Relaxed structures: CdZnTe2

One point defect at a time was put into CdZnTe2: Zn vacancy; Cd-on-Te antisite (next to 1 Cd and 3 Zn); Cd-on-Te antisite (next to 3 Cd and 1 Zn). The perfect cell has 28 atoms. Its lattice was held, and the atoms relaxed.

CdZnTe2 (R3m), relaxed in PBE:
{"group": "R3m", "cell": {"a": 4.518, "c": 22.268}, "sites": [["Cd", "3a", 0, 0, 0.0014], ["Te", "3a", 0, 0, 0.1295], ["Te", "3a", 0, 0, 0.6196], ["Zn", "3a", 0, 0, 0.4995]]}

A neutral Zn vacancy in CdZnTe2 (R3m), 28-atom cell, relaxed in PBE:
{"group": "R3", "cell": {"a": 11.953, "c": 22.268}, "sites": [["Cd", "3a", 0, 0, 0.574], ["Cd", "9b", 0.0432, 0.8181, 0.2392], ["Cd", "9b", 0.1407, 0.4258, 0.5763], ["Te", "3a", 0, 0, 0.1782], ["Te", "3a", 0, 0, 0.7017], ["Te", "9b", 0.0441, 0.807, 0.3676], ["Te", "9b", 0.048, 0.8098, 0.8584], ["Te", "9b", 0.1431, 0.4289, 0.7029], ["Te", "9b", 0.1443, 0.4271, 0.1907], ["Zn", "9b", 0.053, 0.8118, 0.7371], ["Zn", "9b", 0.136, 0.427, 0.0695]]}

A neutral Cd-on-Te antisite (next to 1 Cd and 3 Zn) in CdZnTe2 (R3m), 28-atom cell, spin-polarized, relaxed in PBE:
{"group": "R3", "cell": {"a": 11.953, "c": 22.268}, "sites": [["Cd", "3a", 0, 0, 0.1242], ["Cd", "3a", 0, 0, 0.2806], ["Cd", "9b", 0.0397, 0.8065, 0.8136], ["Cd", "9b", 0.1479, 0.4336, 0.1455], ["Te", "3a", 0, 0, 0.7625], ["Te", "9b", 0.0454, 0.8112, 0.9409], ["Te", "9b", 0.0481, 0.8104, 0.4275], ["Te", "9b", 0.1373, 0.4198, 0.7646], ["Te", "9b", 0.142, 0.4311, 0.2729], ["Zn", "3a", 0, 0, 0.6423], ["Zn", "9b", 0.049, 0.8073, 0.3051], ["Zn", "9b", 0.142, 0.4284, 0.6434]]}

A neutral Cd-on-Te antisite (next to 3 Cd and 1 Zn) in CdZnTe2 (R3m), 28-atom cell, relaxed in PBE:
{"group": "R3", "cell": {"a": 11.953, "c": 22.268}, "sites": [["Cd", "3a", 0, 0, 0.4594], ["Cd", "3a", 0, 0, 0.8585], ["Cd", "9b", 0.0414, 0.8224, 0.5354], ["Cd", "9b", 0.1467, 0.421, 0.8533], ["Te", "3a", 0, 0, 0.9879], ["Te", "9b", 0.0494, 0.8107, 0.6607], ["Te", "9b", 0.0603, 0.8092, 0.1437], ["Te", "9b", 0.1398, 0.425, 0.9806], ["Te", "9b", 0.147, 0.418, 0.478], ["Zn", "3a", 0, 0, 0.3469], ["Zn", "9b", 0.0542, 0.8133, 0.0229], ["Zn", "9b", 0.1404, 0.4226, 0.3577]]}
